Relaxed structures: Sc3Sb2Te

In Sc3Sb2Te, a fraction x of the Sb atoms was replaced by Bi. Every composition used one cell of 12 atoms with 4 of these sites, and the atoms and the lattice relaxed.

Sc3Sb2Te (Immm), relaxed in r2SCAN (our DFT code):
{"group": "Immm", "cell": {"a": 4.16, "b": 5.878, "c": 12.496}, "sites": [["Sb", "4j", 0, 0.5, 0.3352], ["Sc", "2a", 0, 0, 0], ["Sc", "4i", 0, 0, 0.3263], ["Te", "2d", 0, 0.5, 0]]}

Sc3Sb2Te (started in Immm), relaxed in PBEsol (our DFT code) (doubtful: it relaxed to a cell whose proportions differ from the given one's by over 8%):
{"group": "C2/m", "cell": {"a": 7.102, "b": 12.327, "c": 4.102, "beta": 125.25}, "sites": [["Sb", "4h", 0, 0.1651, 0.5], ["Sc", "2a", 0, 0, 0], ["Sc", "4g", 0, 0.3278, 0], ["Te", "2d", 0, 0.5, 0.5]]}

Sc3Sb2Te (started in Immm), relaxed in BEEF-vdW (VASP):
{"group": "C2/m", "cell": {"a": 7.237, "b": 12.563, "c": 4.181, "beta": 125.27}, "sites": [["Sb", "4h", 0, 0.1648, 0.5], ["Sc", "2a", 0, 0, 0], ["Sc", "4g", 0, 0.3262, 0], ["Te", "2d", 0, 0.5, 0.5]]}

Sc3Sb2Te (Immm), relaxed in HSE06 (our DFT code):
{"group": "Immm", "cell": {"a": 4.145, "b": 5.854, "c": 12.445}, "sites": [["Sb", "4j", 0, 0.5, 0.3353], ["Sc", "2a", 0, 0, 0], ["Sc", "4i", 0, 0, 0.3265], ["Te", "2d", 0, 0.5, 0]]}

Sc3Sb2Te (started in Immm), relaxed in LDA (CP2K):
{"group": "C2/m", "cell": {"a": 7.038, "b": 12.209, "c": 4.064, "beta": 125.26}, "sites": [["Sb", "4h", 0, 0.1651, 0.5], ["Sc", "2a", 0, 0, 0], ["Sc", "4g", 0, 0.3277, 0], ["Te", "2d", 0, 0.5, 0.5]]}

Sc6BiSb3Te2 (C2), relaxed in HSE06 (our DFT code):
{"group": "C2", "cell": {"a": 7.201, "b": 12.486, "c": 7.201, "beta": 109.4}, "sites": [["Bi", "2b", 0, 0.9146, 0.5], ["Sb", "2a", 0, 0.0832, 0], ["Sb", "2a", 0, 0.4145, 0], ["Sb", "2b", 0, 0.5859, 0.5], ["Sc", "4c", 0.2451, 0.4237, 0.751], ["Sc", "4c", 0.2461, 0.5789, 0.2465], ["Sc", "4c", 0.2461, 0.2475, 0.2464], ["Te", "2a", 0, 0.7519, 0], ["Te", "2b", 0, 0.2496, 0.5]]}

Sc3BiSbTe (C2/c), relaxed in PBEsol (our DFT code) (doubtful: it relaxed to a cell whose proportions differ from the given one's by over 8%):
{"group": "C2/c", "cell": {"a": 7.166, "b": 12.405, "c": 7.159, "beta": 109.44}, "sites": [["Bi", "4e", 0, 0.0822, 0.25], ["Sb", "4e", 0, 0.4142, 0.25], ["Sc", "4d", 0.25, 0.25, 0.5], ["Sc", "8f", 0.2395, 0.4194, 0.9964], ["Te", "4e", 0, 0.2468, 0.75]]}

Sc3BiSbTe (C2/c), relaxed in BEEF-vdW (VASP):
{"group": "C2/c", "cell": {"a": 7.313, "b": 12.664, "c": 7.3, "beta": 109.46}, "sites": [["Bi", "4e", 0, 0.4177, 0.25], ["Sb", "4e", 0, 0.0862, 0.25], ["Sc", "4d", 0.25, 0.25, 0.5], ["Sc", "8f", 0.2381, 0.0792, 0.9962], ["Te", "4e", 0, 0.2531, 0.75]]}

Sc3BiSbTe (C2/c), relaxed in HSE06 (our DFT code):
{"group": "C2/c", "cell": {"a": 7.232, "b": 12.524, "c": 7.226, "beta": 109.4}, "sites": [["Bi", "4e", 0, 0.4169, 0.25], ["Sb", "4e", 0, 0.086, 0.25], ["Sc", "4d", 0.25, 0.25, 0.5], ["Sc", "8f", 0.2408, 0.0788, 0.9973], ["Te", "4e", 0, 0.2523, 0.75]]}

Sc3BiSbTe (C2/c), relaxed in LDA (CP2K):
{"group": "C2/c", "cell": {"a": 7.095, "b": 12.283, "c": 7.091, "beta": 109.44}, "sites": [["Bi", "4e", 0, 0.4173, 0.25], ["Sb", "4e", 0, 0.0856, 0.25], ["Sc", "4d", 0.25, 0.25, 0.5], ["Sc", "8f", 0.2407, 0.0801, 0.9971], ["Te", "4e", 0, 0.2527, 0.75]]}

Sc6Bi3SbTe2 (C2), relaxed in HSE06 (our DFT code):
{"group": "C2", "cell": {"a": 7.256, "b": 12.571, "c": 7.256, "beta": 109.41}, "sites": [["Bi", "2a", 0, 0.0837, 0], ["Bi", "2a", 0, 0.4138, 0], ["Bi", "2b", 0, 0.9168, 0.5], ["Sb", "2b", 0, 0.5839, 0.5], ["Sc", "4c", 0.2447, 0.5814, 0.251], ["Sc", "4c", 0.2458, 0.4213, 0.7462], ["Sc", "4c", 0.2459, 0.7474, 0.7463], ["Te", "2a", 0, 0.752, 0], ["Te", "2b", 0, 0.2496, 0.5]]}

Sc3Bi2Te (C2/m), relaxed in r2SCAN (our DFT code):
{"group": "C2/m", "cell": {"a": 7.311, "b": 12.667, "c": 4.222, "beta": 125.27}, "sites": [["Bi", "4h", 0, 0.1662, 0.5], ["Sc", "2a", 0, 0, 0], ["Sc", "4g", 0, 0.3312, 0], ["Te", "2d", 0, 0.5, 0.5]]}

Sc3Bi2Te (C2/m), relaxed in PBEsol (our DFT code) (doubtful: it relaxed to a cell whose proportions differ from the given one's by over 8%):
{"group": "C2/m", "cell": {"a": 7.218, "b": 12.501, "c": 4.168, "beta": 125.25}, "sites": [["Bi", "4h", 0, 0.1669, 0.5], ["Sc", "2a", 0, 0, 0], ["Sc", "4g", 0, 0.3336, 0], ["Te", "2d", 0, 0.5, 0.5]]}

Sc3Bi2Te (C2/m), relaxed in BEEF-vdW (VASP):
{"group": "C2/m", "cell": {"a": 7.372, "b": 12.782, "c": 4.254, "beta": 125.22}, "sites": [["Bi", "4h", 0, 0.1667, 0.5], ["Sc", "2a", 0, 0, 0], ["Sc", "4g", 0, 0.3326, 0], ["Te", "2d", 0, 0.5, 0.5]]}

Sc3Bi2Te (C2/m), relaxed in HSE06 (our DFT code):
{"group": "C2/m", "cell": {"a": 7.284, "b": 12.615, "c": 4.208, "beta": 125.28}, "sites": [["Bi", "4h", 0, 0.1662, 0.5], ["Sc", "2a", 0, 0, 0], ["Sc", "4g", 0, 0.3314, 0], ["Te", "2d", 0, 0.5, 0.5]]}

Sc3Bi2Te (C2/m), relaxed in LDA (CP2K):
{"group": "C2/m", "cell": {"a": 7.145, "b": 12.37, "c": 4.126, "beta": 125.26}, "sites": [["Bi", "4h", 0, 0.1666, 0.5], ["Sc", "2a", 0, 0, 0], ["Sc", "4g", 0, 0.3327, 0], ["Te", "2d", 0, 0.5, 0.5]]}
